Relaxed structures: ScSbSe2Te

Sheets with different numbers of (100) layers were taken from layered ScSbSe2Te, stacked as in the bulk. Indices refer to the conventional cell of the ordered crystal (Cm). Each sheet stands free in vacuum, and its atoms and in-plane lattice relaxed.

ScSbSe2Te (Cm), relaxed in r2SCAN+D3(BJ):
{"group": "Cm", "cell": {"a": 19.786, "b": 3.998, "c": 7.005, "beta": 96.3}, "sites": [["Sb", "2a", 0.0904, 0, 0.6947], ["Sb", "2a", 0.3916, 0.5, 0.3004], ["Sc", "2a", 0.0803, 0.5, 0.1987], ["Sc", "2a", 0.4146, 0, 0.7978], ["Se", "2a", 0.1525, 0, 0.3673], ["Se", "2a", 0.1586, 0.5, 0.9072], ["Se", "2a", 0.4947, 0.5, 0.9953], ["Se", "2a", 0.4954, 0, 0.5008], ["Te", "2a", 0.3135, 0, 0.0807], ["Te", "2a", 0.3211, 0.5, 0.6279]]}

ScSbSe2Te (Cm), relaxed in rVV10:
{"group": "Cm", "cell": {"a": 19.802, "b": 4.069, "c": 7.127, "beta": 96.44}, "sites": [["Sb", "2a", 0.1106, 0, 0.7011], ["Sb", "2a", 0.4078, 0.5, 0.3037], ["Sc", "2a", 0.0864, 0.5, 0.2035], ["Sc", "2a", 0.4183, 0, 0.7999], ["Se", "2a", 0.0046, 0.5, 0.4992], ["Se", "2a", 0.0055, 0, 0.0047], ["Se", "2a", 0.3384, 0, 0.0878], ["Se", "2a", 0.3452, 0.5, 0.635], ["Te", "2a", 0.1812, 0, 0.3707], ["Te", "2a", 0.1893, 0.5, 0.9234]]}

ScSbSe2Te (Cm), relaxed in r2SCAN+rVV10:
{"group": "Cm", "cell": {"a": 19.814, "b": 4.003, "c": 7.014, "beta": 96.31}, "sites": [["Sb", "2a", 0.0904, 0, 0.6947], ["Sb", "2a", 0.3916, 0.5, 0.3004], ["Sc", "2a", 0.0803, 0.5, 0.1987], ["Sc", "2a", 0.4146, 0, 0.7978], ["Se", "2a", 0.1525, 0, 0.3673], ["Se", "2a", 0.1586, 0.5, 0.9072], ["Se", "2a", 0.4947, 0.5, 0.9953], ["Se", "2a", 0.4954, 0, 0.5008], ["Te", "2a", 0.3136, 0, 0.0807], ["Te", "2a", 0.3211, 0.5, 0.6279]]}

A sheet of ScSbSe2Te (Cm), 1 layer, relaxed in r2SCAN+D3(BJ):
10
Lattice="3.9954 0 0 0 6.9976 0 0 0 19.9029" pbc="T T F"
Se 1.998 5.997 6.541
Se 0 2.238 6.682
Sb 0 4.673 7.878
Sc 1.998 1.214 8.099
Se 1.998 3.508 9.789
Se 0 6.983 9.792
Sc 1.998 5.765 11.35
Sb 0 2.341 11.817
Te 0 4.793 13.2
Te 1.998 0.961 13.357

A sheet of ScSbSe2Te (Cm), 1 layer, relaxed in rVV10:
10
Lattice="4.0557 0 0 0 7.1031 0 0 0 19.9029" pbc="T T F"
Se 2.028 6.121 6.475
Se 0 2.246 6.639
Sb 0 4.755 7.828
Sc 2.028 1.239 8.075
Se 2.028 3.56 9.791
Se 0 7.089 9.797
Sc 2.028 5.841 11.363
Sb 0 2.37 11.872
Te 0 4.888 13.245
Te 2.028 0.944 13.421

A sheet of ScSbSe2Te (Cm), 1 layer, relaxed in r2SCAN+rVV10:
10
Lattice="3.9974 0 0 0 7.0016 0 0 0 19.9029" pbc="T T F"
Se 1.999 6.001 6.54
Se 0 2.239 6.681
Sb 0 4.675 7.876
Sc 1.999 1.215 8.098
Se 1.999 3.51 9.789
Se 0 6.987 9.792
Sc 1.999 5.768 11.353
Sb 0 2.343 11.817
Te 0 4.795 13.201
Te 1.999 0.962 13.357

A sheet of ScSbSe2Te (Cm), 2 layers, relaxed in r2SCAN+D3(BJ):
20
Lattice="3.9975 0 0 0 6.9997 0 0 0 29.7436" pbc="T T F"
Se 1.999 5.996 6.528
Se 0 2.234 6.673
Sb 0 4.672 7.864
Sc 1.999 1.209 8.088
Se 1.999 3.51 9.773
Se 0 6.979 9.78
Sc 1.999 5.764 11.346
Sb 0 2.346 11.784
Te 0 4.784 13.19
Te 1.999 0.97 13.325
Se 0 0.091 16.413
Se 1.999 3.333 16.532
Sb 1.999 5.758 17.745
Sc 0 2.311 17.952
Se 1.999 1.079 19.646
Se 0 4.601 19.645
Sc 0 6.864 21.204
Sb 1.999 3.435 21.67
Te 1.999 5.888 23.05
Te 0 2.057 23.211

A sheet of ScSbSe2Te (Cm), 2 layers, relaxed in rVV10:
20
Lattice="4.0628 0 0 0 7.1136 0 0 0 29.7436" pbc="T T F"
Se 2.031 6.126 6.462
Se 0 2.243 6.631
Sb 0 4.76 7.814
Sc 2.031 1.232 8.06
Se 2.031 3.569 9.769
Se 0 7.089 9.783
Sc 2.031 5.847 11.361
Sb 0 2.38 11.827
Te 0 4.878 13.237
Te 2.031 0.962 13.382
Se 0 0.122 16.351
Se 2.031 3.366 16.483
Sb 2.031 5.86 17.708
Sc 0 2.357 17.927
Se 2.031 1.101 19.653
Se 0 4.674 19.652
Sc 0 6.969 21.218
Sb 2.031 3.483 21.729
Te 2.031 6.008 23.094
Te 0 2.058 23.276

A sheet of ScSbSe2Te (Cm), 2 layers, relaxed in r2SCAN+rVV10:
20
Lattice="4.001 0 0 0 7.0063 0 0 0 29.7436" pbc="T T F"
Se 2 6.002 6.523
Se 0 2.237 6.667
Sb 0 4.677 7.858
Sc 2 1.211 8.081
Se 2 3.514 9.767
Se 0 6.986 9.775
Sc 2 5.77 11.343
Sb 0 2.348 11.781
Te 0 4.789 13.189
Te 2 0.971 13.324
Se 0 0.091 16.413
Se 2 3.336 16.533
Sb 2 5.763 17.747
Sc 0 2.313 17.956
Se 2 1.08 19.651
Se 0 4.605 19.65
Sc 0 6.87 21.21
Sb 2 3.437 21.676
Te 2 5.893 23.057
Te 0 2.057 23.216

A sheet of ScSbSe2Te (Cm), 3 layers, relaxed in r2SCAN+D3(BJ):
30
Lattice="3.9973 0 0 0 6.9999 0 0 0 39.5844" pbc="T T F"
Se 1.999 5.993 6.517
Se 0 2.231 6.661
Sb 0 4.669 7.853
Sc 1.999 1.206 8.076
Se 1.999 3.506 9.76
Se 0 6.976 9.768
Sc 1.999 5.761 11.335
Sb 0 2.342 11.774
Te 0 4.781 13.178
Te 1.999 0.966 13.314
Se 0 0.09 16.398
Se 1.999 3.33 16.52
Sb 1.999 5.757 17.731
Sc 0 2.307 17.94
Se 1.999 1.074 19.631
Se 0 4.603 19.624
Sc 0 6.862 21.198
Sb 1.999 3.437 21.641
Te 1.999 5.879 23.041
Te 0 2.064 23.181
Se 1.999 1.185 26.266
Se 0 4.427 26.385
Sb 0 6.851 27.599
Sc 1.999 3.404 27.808
Se 0 2.173 29.498
Se 1.999 5.695 29.497
Sc 1.999 0.96 31.055
Sb 0 4.529 31.524
Te 0 6.983 32.903
Te 1.999 3.152 33.064

A sheet of ScSbSe2Te (Cm), 3 layers, relaxed in rVV10:
30
Lattice="4.0649 0 0 0 7.1171 0 0 0 39.5844" pbc="T T F"
Se 2.032 6.126 6.454
Se 0 2.241 6.623
Sb 0 4.759 7.806
Sc 2.032 1.229 8.05
Se 2.032 3.567 9.759
Se 0 7.088 9.773
Sc 2.032 5.846 11.351
Sb 0 2.377 11.818
Te 0 4.876 13.226
Te 2.032 0.959 13.371
Se 0 0.121 16.335
Se 2.032 3.363 16.471
Sb 2.032 5.862 17.691
Sc 0 2.352 17.912
Se 2.032 1.092 19.637
Se 0 4.68 19.627
Sc 0 6.97 21.216
Sb 2.032 3.492 21.688
Te 2.032 5.996 23.089
Te 0 2.076 23.241
Se 2.032 1.234 26.205
Se 0 4.48 26.336
Sb 0 6.974 27.56
Sc 2.032 3.47 27.78
Se 0 2.214 29.502
Se 2.032 5.788 29.501
Sc 2.032 0.968 31.067
Sb 0 4.597 31.58
Te 0 0.006 32.943
Te 2.032 3.171 33.124

A sheet of ScSbSe2Te (Cm), 3 layers, relaxed in r2SCAN+rVV10:
30
Lattice="4.0016 0 0 0 7.0081 0 0 0 39.5844" pbc="T T F"
Se 2.001 6.001 6.514
Se 0 2.235 6.657
Sb 0 4.675 7.849
Sc 2.001 1.208 8.071
Se 2.001 3.511 9.756
Se 0 6.984 9.764
Sc 2.001 5.768 11.332
Sb 0 2.345 11.772
Te 0 4.787 13.178
Te 2.001 0.967 13.313
Se 0 0.091 16.394
Se 2.001 3.334 16.516
Sb 2.001 5.764 17.729
Sc 0 2.31 17.938
Se 2.001 1.075 19.631
Se 0 4.608 19.624
Sc 0 6.87 21.2
Sb 2.001 3.441 21.644
Te 2.001 5.886 23.045
Te 0 2.067 23.185
Se 2.001 1.186 26.266
Se 0 4.432 26.385
Sb 0 6.858 27.6
Sc 2.001 3.407 27.811
Se 0 2.176 29.501
Se 2.001 5.701 29.5
Sc 2.001 0.961 31.059
Sb 0 4.534 31.53
Te 0 6.991 32.906
Te 2.001 3.154 33.067
